Relaxed structures: In3GaP3As

In In3GaP3As, every Ga atom was replaced by B or Al. Each began in the structure of In3GaP3As, and the atoms and the lattice relaxed within its symmetry.

In3GaP3As (R3m), relaxed in r2SCAN (our DFT code):
{"group": "R3m", "cell": {"a": 4.131, "c": 40.648}, "sites": [["As", "3a", 0, 0, 0.937], ["Ga", "3a", 0, 0, 0.499], ["In", "3a", 0, 0, 0.0016], ["In", "3a", 0, 0, 0.2458], ["In", "3a", 0, 0, 0.7527], ["P", "3a", 0, 0, 0.1829], ["P", "3a", 0, 0, 0.441], ["P", "3a", 0, 0, 0.69]]}

In3GaP3As (R3m), relaxed in SOGGA (VASP):
{"group": "R3m", "cell": {"a": 4.098, "c": 40.348}, "sites": [["As", "3a", 0, 0, 0.0629], ["Ga", "3a", 0, 0, 0.5008], ["In", "3a", 0, 0, 0.2472], ["In", "3a", 0, 0, 0.7545], ["In", "3a", 0, 0, 0.9983], ["P", "3a", 0, 0, 0.3099], ["P", "3a", 0, 0, 0.559], ["P", "3a", 0, 0, 0.8173]]}

In3GaP3As (R3m), relaxed in r2SCAN+D3(BJ)-ATM (our DFT code):
{"group": "R3m", "cell": {"a": 4.115, "c": 40.508}, "sites": [["As", "3a", 0, 0, 0.063], ["Ga", "3a", 0, 0, 0.5009], ["In", "3a", 0, 0, 0.2473], ["In", "3a", 0, 0, 0.7543], ["In", "3a", 0, 0, 0.9984], ["P", "3a", 0, 0, 0.31], ["P", "3a", 0, 0, 0.559], ["P", "3a", 0, 0, 0.8172]]}

In3GaP3As (R3m), relaxed in HSE06 (our DFT code):
{"group": "R3m", "cell": {"a": 4.131, "c": 40.633}, "sites": [["As", "3a", 0, 0, 0.063], ["Ga", "3a", 0, 0, 0.5009], ["In", "3a", 0, 0, 0.2473], ["In", "3a", 0, 0, 0.7541], ["In", "3a", 0, 0, 0.9983], ["P", "3a", 0, 0, 0.3101], ["P", "3a", 0, 0, 0.5592], ["P", "3a", 0, 0, 0.817]]}

In3GaP3As (R3m), relaxed in HSEsol (our DFT code):
{"group": "R3m", "cell": {"a": 4.093, "c": 40.276}, "sites": [["As", "3a", 0, 0, 0.937], ["Ga", "3a", 0, 0, 0.4991], ["In", "3a", 0, 0, 0.0016], ["In", "3a", 0, 0, 0.2458], ["In", "3a", 0, 0, 0.7527], ["P", "3a", 0, 0, 0.1829], ["P", "3a", 0, 0, 0.4409], ["P", "3a", 0, 0, 0.6899]]}

In3GaP3As (R3m), relaxed in LDA (CP2K):
{"group": "R3m", "cell": {"a": 4.087, "c": 40.229}, "sites": [["As", "3a", 0, 0, 0.063], ["Ga", "3a", 0, 0, 0.5008], ["In", "3a", 0, 0, 0.2473], ["In", "3a", 0, 0, 0.7543], ["In", "3a", 0, 0, 0.9983], ["P", "3a", 0, 0, 0.31], ["P", "3a", 0, 0, 0.559], ["P", "3a", 0, 0, 0.8172]]}

In3BP3As (R3m), unstable to distortion according to a learned potential, relaxed in PBEsol (our DFT code):
{"group": "R3m", "cell": {"a": 3.97, "c": 39.627}, "sites": [["As", "3a", 0, 0, 0.9361], ["B", "3a", 0, 0, 0.4965], ["In", "3a", 0, 0, 0.0015], ["In", "3a", 0, 0, 0.2413], ["In", "3a", 0, 0, 0.7564], ["P", "3a", 0, 0, 0.1775], ["P", "3a", 0, 0, 0.4477], ["P", "3a", 0, 0, 0.693]]}

In3BP3As (R3m), unstable to distortion according to a learned potential, relaxed in SOGGA (VASP):
{"group": "R3m", "cell": {"a": 3.95, "c": 39.561}, "sites": [["As", "3a", 0, 0, 0.0638], ["B", "3a", 0, 0, 0.5033], ["In", "3a", 0, 0, 0.2437], ["In", "3a", 0, 0, 0.759], ["In", "3a", 0, 0, 0.9985], ["P", "3a", 0, 0, 0.3069], ["P", "3a", 0, 0, 0.5522], ["P", "3a", 0, 0, 0.8226]]}

In3BP3As (R3m), unstable to distortion according to a learned potential, relaxed in r2SCAN+D3(BJ)-ATM (our DFT code):
{"group": "R3m", "cell": {"a": 3.983, "c": 39.637}, "sites": [["As", "3a", 0, 0, 0.9361], ["B", "3a", 0, 0, 0.4962], ["In", "3a", 0, 0, 0.0015], ["In", "3a", 0, 0, 0.2417], ["In", "3a", 0, 0, 0.7563], ["P", "3a", 0, 0, 0.1779], ["P", "3a", 0, 0, 0.4475], ["P", "3a", 0, 0, 0.6928]]}

In3BP3As (R3m), unstable to distortion according to a learned potential, relaxed in HSE06 (our DFT code):
{"group": "R3m", "cell": {"a": 3.99, "c": 39.701}, "sites": [["As", "3a", 0, 0, 0.0639], ["B", "3a", 0, 0, 0.5038], ["In", "3a", 0, 0, 0.2436], ["In", "3a", 0, 0, 0.7583], ["In", "3a", 0, 0, 0.9984], ["P", "3a", 0, 0, 0.3072], ["P", "3a", 0, 0, 0.5526], ["P", "3a", 0, 0, 0.8222]]}

In3BP3As (R3m), unstable to distortion according to a learned potential, relaxed in HSEsol (our DFT code):
{"group": "R3m", "cell": {"a": 3.953, "c": 39.416}, "sites": [["As", "3a", 0, 0, 0.0639], ["B", "3a", 0, 0, 0.5036], ["In", "3a", 0, 0, 0.2437], ["In", "3a", 0, 0, 0.7583], ["In", "3a", 0, 0, 0.9985], ["P", "3a", 0, 0, 0.3072], ["P", "3a", 0, 0, 0.5526], ["P", "3a", 0, 0, 0.8222]]}

In3BP3As (R3m), unstable to distortion according to a learned potential, relaxed in LDA (CP2K):
{"group": "R3m", "cell": {"a": 3.946, "c": 39.386}, "sites": [["As", "3a", 0, 0, 0.0639], ["B", "3a", 0, 0, 0.5035], ["In", "3a", 0, 0, 0.2437], ["In", "3a", 0, 0, 0.7586], ["In", "3a", 0, 0, 0.9985], ["P", "3a", 0, 0, 0.3071], ["P", "3a", 0, 0, 0.5523], ["P", "3a", 0, 0, 0.8224]]}

In3AlP3As (R3m), relaxed in r2SCAN (our DFT code):
{"group": "R3m", "cell": {"a": 4.132, "c": 40.612}, "sites": [["Al", "3a", 0, 0, 0.5007], ["As", "3a", 0, 0, 0.063], ["In", "3a", 0, 0, 0.2472], ["In", "3a", 0, 0, 0.7543], ["In", "3a", 0, 0, 0.9983], ["P", "3a", 0, 0, 0.31], ["P", "3a", 0, 0, 0.5589], ["P", "3a", 0, 0, 0.8175]]}

In3AlP3As (R3m), relaxed in PBEsol (our DFT code):
{"group": "R3m", "cell": {"a": 4.117, "c": 40.431}, "sites": [["Al", "3a", 0, 0, 0.5006], ["As", "3a", 0, 0, 0.063], ["In", "3a", 0, 0, 0.2472], ["In", "3a", 0, 0, 0.7544], ["In", "3a", 0, 0, 0.9982], ["P", "3a", 0, 0, 0.31], ["P", "3a", 0, 0, 0.559], ["P", "3a", 0, 0, 0.8176]]}

In3AlP3As (R3m), relaxed in SOGGA (VASP):
{"group": "R3m", "cell": {"a": 4.104, "c": 40.298}, "sites": [["Al", "3a", 0, 0, 0.4994], ["As", "3a", 0, 0, 0.937], ["In", "3a", 0, 0, 0.0018], ["In", "3a", 0, 0, 0.2455], ["In", "3a", 0, 0, 0.7528], ["P", "3a", 0, 0, 0.1824], ["P", "3a", 0, 0, 0.441], ["P", "3a", 0, 0, 0.69]]}

In3AlP3As (R3m), relaxed in r2SCAN+D3(BJ)-ATM (our DFT code):
{"group": "R3m", "cell": {"a": 4.116, "c": 40.469}, "sites": [["Al", "3a", 0, 0, 0.5007], ["As", "3a", 0, 0, 0.063], ["In", "3a", 0, 0, 0.2472], ["In", "3a", 0, 0, 0.7543], ["In", "3a", 0, 0, 0.9983], ["P", "3a", 0, 0, 0.31], ["P", "3a", 0, 0, 0.5588], ["P", "3a", 0, 0, 0.8175]]}

In3AlP3As (R3m), relaxed in HSE06 (our DFT code):
{"group": "R3m", "cell": {"a": 4.13, "c": 40.573}, "sites": [["Al", "3a", 0, 0, 0.5008], ["As", "3a", 0, 0, 0.0631], ["In", "3a", 0, 0, 0.2472], ["In", "3a", 0, 0, 0.7543], ["In", "3a", 0, 0, 0.9983], ["P", "3a", 0, 0, 0.31], ["P", "3a", 0, 0, 0.5589], ["P", "3a", 0, 0, 0.8175]]}

In3AlP3As (R3m), relaxed in LDA (CP2K):
{"group": "R3m", "cell": {"a": 4.09, "c": 40.173}, "sites": [["Al", "3a", 0, 0, 0.4994], ["As", "3a", 0, 0, 0.937], ["In", "3a", 0, 0, 0.0017], ["In", "3a", 0, 0, 0.2456], ["In", "3a", 0, 0, 0.7528], ["P", "3a", 0, 0, 0.1824], ["P", "3a", 0, 0, 0.4411], ["P", "3a", 0, 0, 0.69]]}
